Relaxed structures: ScIn3N4

In ScIn3N4, one N atom in 16 was replaced by C, O or As. All runs used one cell of 32 atoms, in which the atoms and the lattice relaxed.

ScIn3N4 (P-43m), relaxed in PBEsol (VASP):
{"group": "P-43m", "cell": {"a": 4.951}, "sites": [["In", "3c", 0, 0.5, 0.5], ["N", "4e", 0.244, 0.244, 0.756], ["Sc", "1a", 0, 0, 0]]}

C substituting for N in ScIn3N4 (P-43m), 1 in 16, spin-polarized, relaxed in PBEsol (VASP):
{"group": "R3m", "cell": {"a": 14.08, "c": 8.537}, "sites": [["C", "3a", 0, 0, 0.7363], ["In", "9b", 0.0859, 0.1717, 0.6684], ["In", "9b", 0.1662, 0.0831, 0.3345], ["In", "18c", 0.0012, 0.2499, 0.0014], ["N", "9b", 0.0857, 0.1714, 0.4132], ["N", "9b", 0.161, 0.0805, 0.0806], ["N", "9b", 0.1671, 0.3341, 0.0902], ["N", "18c", 0.0827, 0.4126, 0.4152], ["Sc", "3a", 0, 0, 0.998], ["Sc", "9b", 0.1672, 0.3344, 0.335]]}

O substituting for N in ScIn3N4 (P-43m), 1 in 16, relaxed in PBEsol (VASP):
{"group": "R3m", "cell": {"a": 14.023, "c": 8.608}, "sites": [["In", "9b", 0.0865, 0.1729, 0.1631], ["In", "9b", 0.1666, 0.0833, 0.8323], ["In", "18c", 0.0006, 0.2501, 0.5016], ["N", "9b", 0.0852, 0.1705, 0.9144], ["N", "9b", 0.1608, 0.0804, 0.5802], ["N", "9b", 0.1671, 0.3341, 0.5904], ["N", "18c", 0.0862, 0.415, 0.9163], ["O", "3a", 0, 0, 0.2551], ["Sc", "3a", 0, 0, 0.4984], ["Sc", "9b", 0.1669, 0.3337, 0.8328]]}

As substituting for N in ScIn3N4 (P-43m), 1 in 16, relaxed in PBEsol (VASP):
{"group": "R3m", "cell": {"a": 14.203, "c": 8.649}, "sites": [["As", "3a", 0, 0, 0.7642], ["In", "9b", 0.0946, 0.1892, 0.6545], ["In", "9b", 0.1699, 0.085, 0.3394], ["In", "18c", 0.0026, 0.2488, 0.9975], ["N", "9b", 0.0012, 0.5006, 0.7562], ["N", "9b", 0.087, 0.174, 0.4041], ["N", "9b", 0.1674, 0.0837, 0.0877], ["N", "18c", 0.0793, 0.4092, 0.4127], ["Sc", "3a", 0, 0, 0.0571], ["Sc", "9b", 0.168, 0.3361, 0.3305]]}
